Relaxed structures: MnS

In MnS, every Mn atom was replaced by Mg, Cu or Hg. Each began in the structure of MnS, and the atoms and the lattice relaxed within its symmetry.

MnS (I-4m2), spin-polarized, relaxed in vdW-DF-cx+U (VASP):
{"group": "I-4m2", "cell": {"a": 4.02, "c": 5.571}, "sites": [["Mn", "2a", 0, 0, 0], ["S", "2c", 0, 0.5, 0.25]]}

MnS (I-4m2), spin-polarized, relaxed in r2SCAN0 (our DFT code):
{"group": "I-4m2", "cell": {"a": 3.999, "c": 5.579}, "sites": [["Mn", "2a", 0, 0, 0], ["S", "2c", 0, 0.5, 0.25]]}

MnS (I-4m2), spin-polarized, relaxed in LDA (CP2K):
{"group": "I-4m2", "cell": {"a": 3.781, "c": 5.207}, "sites": [["Mn", "2a", 0, 0, 0], ["S", "2c", 0, 0.5, 0.25]]}

MgS (started in F-43m), relaxed in SCAN+rVV10 (VASP):
{"group": "I-4m2", "cell": {"a": 3.981, "c": 5.634}, "sites": [["Mg", "2a", 0, 0, 0], ["S", "2c", 0, 0.5, 0.25]]}

HgS (started in F-43m), relaxed in vdW-DF-cx+U (VASP):
{"group": "I-4m2", "cell": {"a": 4.186, "c": 5.908}, "sites": [["Hg", "2a", 0, 0, 0], ["S", "2c", 0, 0.5, 0.25]]}

MgS (I-4m2), held on the lattice of MnS, relaxed in PBEsol (our DFT code):
{"group": "I-4m2", "cell": {"a": 3.835, "c": 5.222}, "sites": [["Mg", "2a", 0, 0, 0], ["S", "2c", 0, 0.5, 0.25]]}

MgS (I-4m2), held on the lattice of MnS, relaxed in r2SCAN (our DFT code):
{"group": "I-4m2", "cell": {"a": 3.947, "c": 5.468}, "sites": [["Mg", "2a", 0, 0, 0], ["S", "2c", 0, 0.5, 0.25]]}

MgS (I-4m2), held on the lattice of MnS, relaxed in HSE06 (our DFT code):
{"group": "I-4m2", "cell": {"a": 3.997, "c": 5.55}, "sites": [["Mg", "2a", 0, 0, 0], ["S", "2c", 0, 0.5, 0.25]]}

MgS (I-4m2), held on the lattice of MnS, relaxed in LDA (CP2K):
{"group": "I-4m2", "cell": {"a": 3.779, "c": 5.204}, "sites": [["Mg", "2a", 0, 0, 0], ["S", "2c", 0, 0.5, 0.25]]}
